Relaxed structures: Mg2Zn3S5

One point defect at a time was put into Mg2Zn3S5: S vacancy (site 1 of 3); O interstitial. The perfect cell has 50 atoms. Its lattice was held, and the atoms relaxed.

A neutral S vacancy (site 1 of 3) in Mg2Zn3S5 (I-4m2), 50-atom cell, relaxed in HSE06:
49
Lattice="-7.7982 3.8991 0 3.8991 7.7982 0 5.8486 1.9495 -13.8353" pbc="T T T"
S 5.896 3.934 -12.561
S 1.921 7.836 -12.57
S 5.877 7.76 -12.57
S 1.902 11.663 -12.561
S 1.95 3.899 -12.523
Mg 3.928 3.917 -11.087
Mg 0.012 7.791 -11.052
Mg 3.899 7.798 -11.117
Mg 7.786 7.806 -11.052
Mg 3.87 11.68 -11.087
S 3.904 1.966 -9.598
S -0.005 5.832 -9.598
S 3.903 5.863 -9.609
S 0 9.748 -9.582
S 3.895 9.734 -9.609
Zn 1.944 1.95 -8.258
Zn 1.955 5.848 -8.258
Zn -1.95 5.849 -8.242
Zn -1.952 9.747 -8.241
Zn 1.952 9.748 -8.241
S -1.955 3.903 -6.891
S 1.95 3.899 -6.916
S -1.944 7.794 -6.891
S 1.961 7.796 -6.898
S 5.837 7.8 -6.898
Zn -3.917 3.915 -5.551
Zn 0.005 3.897 -5.563
Zn 3.894 3.901 -5.563
Zn 0.018 7.782 -5.551
Zn 3.899 7.798 -5.53
S 0.049 1.968 -4.19
S 0.037 5.825 -4.191
S 3.85 5.831 -4.19
S -3.937 5.872 -4.191
S 0 9.748 -4.231
Mg -1.95 5.849 -2.777
Mg 1.96 9.722 -2.782
Mg -1.96 9.773 -2.782
Mg 1.956 2.104 -2.637
Mg 1.943 5.695 -2.637
S -5.825 3.948 -1.33
S -1.84 3.884 -1.335
S 1.926 7.749 -1.33
S -2.059 7.813 -1.335
Zn 0.298 3.895 -0.167
Zn -4.197 7.802 -0.167
Zn 0 0 0
Zn -3.836 3.906 -0.018
Zn -0.063 7.792 -0.018

A neutral S vacancy (site 1 of 3) in Mg2Zn3S5 (I-4m2), 50-atom cell, relaxed in PBEsol:
49
Lattice="-7.7229 3.8614 0 3.8614 7.7229 0 5.7921 1.9307 -13.7504" pbc="T T T"
S 1.931 3.861 -12.465
S 5.848 3.902 -12.509
S 5.823 7.678 -12.521
S 1.9 7.768 -12.521
S 1.875 11.543 -12.509
Mg 3.861 7.723 -11.052
Mg 3.896 3.88 -11.018
Mg 0.016 7.713 -10.977
Mg 7.707 7.732 -10.977
Mg 3.827 11.565 -11.018
S 3.867 1.951 -9.509
S -0.006 5.772 -9.509
S 3.866 5.808 -9.523
S 3.856 9.637 -9.523
S 0 9.654 -9.492
Zn 1.923 1.932 -8.193
Zn -1.931 5.792 -8.174
Zn 1.938 5.791 -8.193
Zn -1.934 9.651 -8.174
Zn 1.934 9.656 -8.174
S 1.931 3.861 -6.872
S 1.945 7.721 -6.854
S 5.778 7.725 -6.854
S -1.936 3.867 -6.843
S -1.926 7.717 -6.843
Zn -3.882 3.881 -5.527
Zn 0.006 3.86 -5.536
Zn 3.855 3.863 -5.536
Zn 0.021 7.703 -5.527
Zn 3.861 7.723 -5.5
S 0.062 1.949 -4.186
S -3.91 5.815 -4.186
S 0.048 5.769 -4.186
S 3.799 5.774 -4.186
S 0 9.654 -4.237
Mg -1.931 5.792 -2.771
Mg 1.944 9.624 -2.777
Mg -1.944 9.683 -2.777
Mg 1.938 2.115 -2.592
Mg 1.923 5.608 -2.592
S -1.803 3.844 -1.313
S -5.763 3.912 -1.307
S -2.058 7.741 -1.313
S 1.902 7.672 -1.307
Zn 0.331 3.857 -0.184
Zn -4.192 7.727 -0.184
Zn 0 0 -0.003
Zn -3.788 3.867 -0.024
Zn -0.073 7.717 -0.024

A neutral S vacancy (site 1 of 3) in Mg2Zn3S5 (I-4m2), 50-atom cell, relaxed in r2SCAN:
49
Lattice="-7.7637 3.8819 0 3.8819 7.7637 0 5.8228 1.9409 -13.7905" pbc="T T T"
Zn -1.941 5.823 -13.782
S 1.941 3.882 -12.489
S 5.877 3.922 -12.53
S 5.854 7.721 -12.541
S 1.91 7.807 -12.541
S 1.887 11.606 -12.53
Mg 3.915 3.901 -11.052
Mg 3.882 7.764 -11.086
Mg 3.849 11.626 -11.052
Mg 0.015 7.752 -11.011
Mg 7.749 7.775 -11.011
S 3.888 1.962 -9.55
S -0.006 5.802 -9.55
S 3.886 5.839 -9.565
S 3.878 9.689 -9.565
S 0 9.705 -9.536
Zn 1.934 1.942 -8.224
Zn -1.941 5.823 -8.206
Zn 1.948 5.821 -8.224
Zn -1.944 9.704 -8.207
Zn 1.944 9.705 -8.207
S -1.947 3.886 -6.866
S 1.941 3.882 -6.892
S -1.935 7.76 -6.866
S 1.953 7.762 -6.875
S 5.811 7.766 -6.875
Zn 0.005 3.881 -5.553
Zn 3.877 3.883 -5.553
Zn 0.019 7.749 -5.54
Zn 3.882 7.764 -5.52
Zn -0.019 11.66 -5.54
S 0.049 1.959 -4.19
S -3.918 5.845 -4.19
S 0.036 5.801 -4.19
S 3.833 5.805 -4.19
S 0 9.705 -4.229
Mg -1.941 5.823 -2.762
Mg -1.952 9.723 -2.772
Mg 1.952 9.686 -2.772
Mg 1.948 2.076 -2.633
Mg 1.934 5.687 -2.633
S -5.793 3.923 -1.314
S -1.805 3.868 -1.316
S 1.911 7.722 -1.314
S -2.077 7.778 -1.316
Zn 0.373 3.878 -0.186
Zn -4.255 7.767 -0.186
Zn -3.802 3.89 -0.017
Zn -0.08 7.755 -0.017

A neutral O interstitial in Mg2Zn3S5 (I-4m2), 50-atom cell, relaxed in HSE06:
51
Lattice="-7.7982 3.8991 0 3.8991 7.7982 0 5.8486 1.9495 -13.8353" pbc="T T T"
Zn 1.909 5.878 -13.781
Zn 1.898 9.712 -13.796
Zn 5.819 9.756 -13.806
S 6.139 3.898 -12.968
S 2.008 3.905 -12.461
S 5.809 7.793 -12.483
S 1.927 11.697 -12.488
S 1.872 7.799 -12.421
O 5.689 3.899 -11.374
Mg 0.007 3.901 -11.041
Mg 3.845 7.799 -11.013
Mg 7.768 7.795 -11.022
Mg -0.156 7.794 -10.932
Mg 3.846 3.904 -10.827
S 3.86 9.758 -9.572
S 3.818 1.89 -9.502
S -0.034 5.81 -9.54
S 3.826 5.91 -9.491
S -0.029 9.775 -9.539
Zn -1.994 5.824 -8.23
Zn 1.883 5.862 -8.187
Zn 5.811 5.869 -8.223
Zn 5.775 9.731 -8.196
Zn 1.918 9.756 -8.23
S -1.988 3.89 -6.887
S 1.895 3.895 -6.887
S -1.991 7.795 -6.925
S 1.904 7.816 -6.885
S 5.799 7.797 -6.869
Zn -0.05 3.892 -5.562
Zn 3.862 3.898 -5.601
Zn -0.053 7.804 -5.59
Zn 3.851 7.803 -5.561
Zn -0.037 11.694 -5.57
S 3.878 5.841 -4.261
S -3.933 5.859 -4.262
S -0.061 5.855 -4.258
S -0.046 1.949 -4.22
S -0.032 9.739 -4.249
Mg 1.91 5.849 -2.858
Mg 1.928 1.939 -2.809
Mg -2.003 5.886 -2.798
Mg -1.974 9.71 -2.806
Mg 1.9 9.758 -2.777
S -5.833 3.863 -1.379
S -2.031 3.941 -1.356
S 1.957 3.922 -1.393
S 1.876 7.767 -1.372
S -1.988 7.8 -1.293
Zn -0.037 4.049 -0.142
Zn 3.863 7.645 -0.143

A neutral O interstitial in Mg2Zn3S5 (I-4m2), 50-atom cell, relaxed in PBEsol:
51
Lattice="-7.7229 3.8614 0 3.8614 7.7229 0 5.7921 1.9307 -13.7504" pbc="T T T"
Zn 1.886 5.825 -13.696
Zn 1.876 9.622 -13.709
Zn 5.759 9.655 -13.722
S 6.097 3.86 -12.899
S 1.99 3.866 -12.408
S 1.856 7.726 -12.356
S 5.756 7.711 -12.424
S 1.909 11.589 -12.431
O 5.641 3.862 -11.291
Mg 0.008 3.864 -10.972
Mg 3.816 7.721 -10.94
Mg 7.696 7.721 -10.95
Mg 3.794 3.867 -10.756
Mg -0.134 7.719 -10.85
S 3.824 9.665 -9.486
S 3.781 1.87 -9.415
S -0.03 5.749 -9.45
S 3.79 5.854 -9.402
S -0.025 9.686 -9.448
Zn -1.974 5.769 -8.169
Zn 5.757 5.812 -8.161
Zn 1.904 9.663 -8.164
Zn 1.867 5.803 -8.118
Zn 5.718 9.638 -8.132
S -1.971 7.72 -6.886
S -1.968 3.853 -6.844
S 1.877 3.856 -6.842
S 1.886 7.742 -6.842
S 5.742 7.721 -6.827
Zn 3.826 3.86 -5.581
Zn -0.053 7.73 -5.57
Zn -0.05 3.853 -5.539
Zn 3.813 7.728 -5.539
Zn -0.038 11.582 -5.55
S -3.894 5.802 -4.267
S -0.063 5.799 -4.263
S 3.841 5.783 -4.265
S -0.034 9.646 -4.253
S -0.047 1.93 -4.223
Mg 1.89 5.79 -2.851
Mg 1.91 1.919 -2.799
Mg -1.984 5.833 -2.788
Mg -1.957 9.614 -2.795
Mg 1.878 9.666 -2.766
S -5.778 3.827 -1.355
S 1.939 3.883 -1.369
S 1.848 7.689 -1.352
S -2.021 3.905 -1.334
S -1.974 7.725 -1.265
Zn -0.044 3.998 -0.144
Zn 3.816 7.583 -0.144

A neutral O interstitial in Mg2Zn3S5 (I-4m2), 50-atom cell, relaxed in r2SCAN:
51
Lattice="-7.7637 3.8819 0 3.8819 7.7637 0 5.8228 1.9409 -13.7905" pbc="T T T"
Zn 1.889 9.671 -13.752
Zn 5.794 9.709 -13.764
Zn 1.902 5.854 -13.74
S 6.103 3.88 -12.92
S 1.919 11.649 -12.456
S 2.002 3.886 -12.433
S 1.869 7.766 -12.389
S 5.786 7.755 -12.449
O 5.662 3.882 -11.311
Mg 0.009 3.885 -11.005
Mg 3.833 7.762 -10.973
Mg 7.736 7.762 -10.982
Mg -0.147 7.76 -10.897
Mg 3.815 3.887 -10.783
S 3.799 1.88 -9.455
S -0.032 5.784 -9.497
S -0.027 9.732 -9.495
S 3.844 9.715 -9.528
S 3.808 5.885 -9.443
Zn -1.984 5.8 -8.2
Zn 5.787 5.841 -8.192
Zn 1.911 9.714 -8.196
Zn 5.747 9.687 -8.16
Zn 1.874 5.836 -8.15
S -1.978 3.874 -6.866
S 1.886 3.878 -6.864
S -1.981 7.761 -6.905
S 1.895 7.783 -6.863
S 5.773 7.761 -6.847
Zn -0.05 3.874 -5.552
Zn 3.846 3.88 -5.593
Zn -0.053 7.771 -5.58
Zn 3.833 7.768 -5.551
Zn -0.037 11.643 -5.562
S -3.915 5.833 -4.264
S -0.061 5.83 -4.26
S 3.86 5.814 -4.263
S -0.033 9.697 -4.251
S -0.045 1.94 -4.222
Mg 1.902 5.822 -2.853
Mg 1.92 1.93 -2.804
Mg -1.993 5.861 -2.795
Mg -1.966 9.667 -2.801
Mg 1.891 9.715 -2.774
S -5.809 3.847 -1.367
S 1.947 3.904 -1.381
S 1.867 7.732 -1.363
S -2.022 3.924 -1.348
S -1.98 7.766 -1.282
Zn -0.039 4.023 -0.137
Zn 3.843 7.619 -0.138
